Relaxed structures: Cd5ZnP2BiAs

Biaxial strain was applied to Cd5ZnP2BiAs in the (001) plane. Positive strain is tensile. Indices refer to the conventional cell of the ordered crystal (Amm2). The atoms and the rest of the lattice relaxed, so that the only stress is the imposed one.

Cd5ZnP2BiAs (Amm2), relaxed in PBEsol (GPAW):
{"group": "Amm2", "cell": {"a": 6.714, "b": 8.594, "c": 8.47}, "sites": [["As", "2b", 0.5, 0, 0.7708], ["Bi", "2b", 0.5, 0, 0.1355], ["Cd", "2b", 0.5, 0, 0.4704], ["Cd", "8f", 0.2425, 0.2467, 0.7697], ["P", "4d", 0, 0.2377, 0.5114], ["Zn", "2a", 0, 0, 0.0218]]}

Cd5ZnP2BiAs (Amm2), -1.5% biaxial strain in the (001) plane, relaxed in PBEsol (GPAW):
{"group": "Amm2", "cell": {"a": 6.611, "b": 8.468, "c": 8.533}, "sites": [["As", "2b", 0.5, 0, 0.7638], ["Bi", "2b", 0.5, 0, 0.1298], ["Cd", "2b", 0.5, 0, 0.4655], ["Cd", "8f", 0.2423, 0.2485, 0.7729], ["P", "4d", 0, 0.2333, 0.5132], ["Zn", "2a", 0, 0, 0.0227]]}

Cd5ZnP2BiAs (Amm2), +1.5% biaxial strain in the (001) plane, relaxed in PBEsol (GPAW):
{"group": "Amm2", "cell": {"a": 6.812, "b": 8.726, "c": 8.413}, "sites": [["As", "2b", 0.5, 0, 0.7785], ["Bi", "2b", 0.5, 0, 0.142], ["Cd", "2b", 0.5, 0, 0.4762], ["Cd", "8f", 0.2425, 0.2447, 0.7661], ["P", "4d", 0, 0.242, 0.5092], ["Zn", "2a", 0, 0, 0.0206]]}

Cd5ZnP2BiAs (Amm2), +3% biaxial strain in the (001) plane, relaxed in PBEsol (GPAW):
{"group": "Amm2", "cell": {"a": 6.913, "b": 8.855, "c": 8.36}, "sites": [["As", "2b", 0.5, 0, 0.7856], ["Bi", "2b", 0.5, 0, 0.1479], ["Cd", "2b", 0.5, 0, 0.4818], ["Cd", "8f", 0.2425, 0.2429, 0.7628], ["P", "4d", 0, 0.2459, 0.5071], ["Zn", "2a", 0, 0, 0.0192]]}

Cd5ZnP2BiAs (Amm2), +3% biaxial strain in the (001) plane, other dimensions held, relaxed in PBEsol (GPAW):
{"group": "Amm2", "cell": {"a": 6.913, "b": 8.855, "c": 8.472}, "sites": [["As", "2b", 0.5, 0, 0.7831], ["Bi", "2b", 0.5, 0, 0.1506], ["Cd", "2b", 0.5, 0, 0.482], ["Cd", "8f", 0.2416, 0.2428, 0.7633], ["P", "4d", 0, 0.246, 0.5065], ["Zn", "2a", 0, 0, 0.0183]]}
